Tetragonal Rb2AsOF5 from first principles

The starting structure is a calculated one from the Alexandria database (agm005167552).

Our DFT code relaxed the cell in HSE06, with our DFT code's soft PAW datasets, plane waves to 420 eV, Gaussian smearing of 0.02 eV. A copy was also relaxed with r2SCAN (our DFT code), the machine-learned potential SevenNet-0 and r2SCAN+D3(BJ) (our DFT code).

Computing times, on virtual CPUs of a shared AMD EPYC server
Method | k-points | One run
HSE06 (our DFT code) | 6×6×6 | 71 s on 4 CPUs
HSE06 (VASP) | 3×3×3 | not given
r2SCAN (our DFT code) | 6×6×6 | 53 s on 1 CPU
r2SCAN+D3(BJ) (our DFT code) | 6×6×6 | 33 s on 1 CPU
SevenNet-0 | n/a | under 1 s on 1 CPU
One run is the wall time to compute the 9-atom cell from scratch, at fixed geometry with those k-points, plus any analysis of its bands, orbitals and charges, which differs between methods. Semilocal runs correct the energies, forces and stresses of HSE06 (VASP) for a coarse k-mesh, and a single run's time leaves them out.

data_Rb2AsOF5
_symmetry_space_group_name_H-M 'I4mm'
_symmetry_Int_Tables_number 107
_cell_length_a 5.98
_cell_length_b 5.98
_cell_length_c 9.218
_cell_angle_alpha 90
_cell_angle_beta 90
_cell_angle_gamma 90
loop_
_atom_site_label
_atom_site_fract_x
_atom_site_fract_y
_atom_site_fract_z
O1 0 0 0.0593
F1 0 0 0.4357
F2 0.2106 0.2106 0.2617
As1 0 0 0.2387
Rb1 0 0.5 0.4992

As has 5 F at 1.79 to 1.82 and 1 O at 1.65 Å.

Property | HSE06 | r2SCAN | SevenNet-0 | r2SCAN+D3(BJ)
Band gap (eV) | 5.58 | 4.24 | n/a | 4.24
Formation energy (eV/atom) | −2.434 | −2.549 | −2.337 | −2.575
Volume per atom (Å³) | 18.31 | 17.41 | 18.61 | 16.95
Bulk modulus (GPa) | n/a | n/a | 15 | n/a
Harmonic-mean electron mass (m_e) | n/a | 0.795 | n/a | 0.797
Shear modulus (GPa) | n/a | n/a | 7 | n/a

In HSE06 the gap is direct; the valence edge is mainly O p; the conduction edge is mainly As s and F p.

At 0 K, PBEsol in our DFT code finds no imaginary vibration at the zone centre.